Relaxed structures: PtSe2

Biaxial strain was applied to a sheet of PtSe2 in its plane. Positive strain is tensile. Only the atoms relaxed in the strained cells.

A sheet of PtSe2, relaxed in PBEsol (GPAW):
3
Lattice="3.6985 0 0 -1.8493 3.203 0 0 0 15.5585" pbc="T T F"
Se 0 2.135 6.48
Pt 0 0 7.779
Se 1.849 1.068 9.079

A sheet of PtSe2, relaxed in PBE+SOC (VASP):
3
Lattice="3.7443 0 0 -1.8722 3.2427 0 0 0 15.5585" pbc="T T F"
Se 0 2.162 6.465
Pt 0 0 7.779
Se 1.872 1.081 9.093

A sheet of PtSe2, relaxed in PBE (SIESTA):
3
Lattice="3.7445 0 0 -1.8722 3.2428 0 0 0 15.5585" pbc="T T F"
Se 0 2.162 6.424
Pt 0 0 7.779
Se 1.872 1.081 9.135

A sheet of PtSe2, -1.5% biaxial strain in its plane, relaxed in PBEsol (GPAW):
3
Lattice="3.6431 0 0 -1.8215 3.155 0 0 0 15.5585" pbc="T T F"
Se 0 2.103 6.447
Pt 0 0 7.779
Se 1.822 1.052 9.111

A sheet of PtSe2, -1.5% biaxial strain in its plane, relaxed in PBE+SOC (VASP):
3
Lattice="3.6879 0 0 -1.8439 3.1938 0 0 0 15.5585" pbc="T T F"
Se 0 2.129 6.434
Pt 0 0 7.779
Se 1.844 1.065 9.124

A sheet of PtSe2, -1.5% biaxial strain in its plane, relaxed in PBE (SIESTA):
3
Lattice="3.688 0 0 -1.844 3.1939 0 0 0 15.5585" pbc="T T F"
Se 0 2.129 6.392
Pt 0 0 7.779
Se 1.844 1.065 9.166

A sheet of PtSe2, +1.5% biaxial strain in its plane, relaxed in PBEsol (GPAW):
3
Lattice="3.754 0 0 -1.877 3.2511 0 0 0 15.5585" pbc="T T F"
Se 0 2.167 6.512
Pt 0 0 7.779
Se 1.877 1.084 9.047

A sheet of PtSe2, +1.5% biaxial strain in its plane, relaxed in PBE+SOC (VASP):
3
Lattice="3.8002 0 0 -1.9001 3.2911 0 0 0 15.5585" pbc="T T F"
Se 0 2.194 6.496
Pt 0 0 7.779
Se 1.9 1.097 9.062

A sheet of PtSe2, +1.5% biaxial strain in its plane, relaxed in PBE (SIESTA):
3
Lattice="3.8003 0 0 -1.9001 3.2912 0 0 0 15.5585" pbc="T T F"
Se 0 2.194 6.453
Pt 0 0 7.779
Se 1.9 1.097 9.105

A sheet of PtSe2, +3% biaxial strain in its plane, relaxed in PBEsol (GPAW):
3
Lattice="3.8095 0 0 -1.9047 3.2991 0 0 0 15.5585" pbc="T T F"
Se 0 2.199 6.543
Pt 0 0 7.779
Se 1.905 1.1 9.015

A sheet of PtSe2, +3% biaxial strain in its plane, relaxed in PBE+SOC (VASP):
3
Lattice="3.8564 0 0 -1.9282 3.3397 0 0 0 15.5585" pbc="T T F"
Se 0 2.226 6.528
Pt 0 0 7.779
Se 1.928 1.113 9.031

A sheet of PtSe2, +3% biaxial strain in its plane, relaxed in r2SCAN (VASP):
3
Lattice="3.8147 0 0 -1.9073 3.3036 0 0 0 15.5585" pbc="T T F"
Se 0 2.202 6.519
Pt 0 0 7.779
Se 1.907 1.101 9.04

A sheet of PtSe2, +3% biaxial strain in its plane, relaxed in PBE (SIESTA):
3
Lattice="3.8565 0 0 -1.9282 3.3398 0 0 0 15.5585" pbc="T T F"
Se 0 2.227 6.482
Pt 0 0 7.779
Se 1.928 1.113 9.077
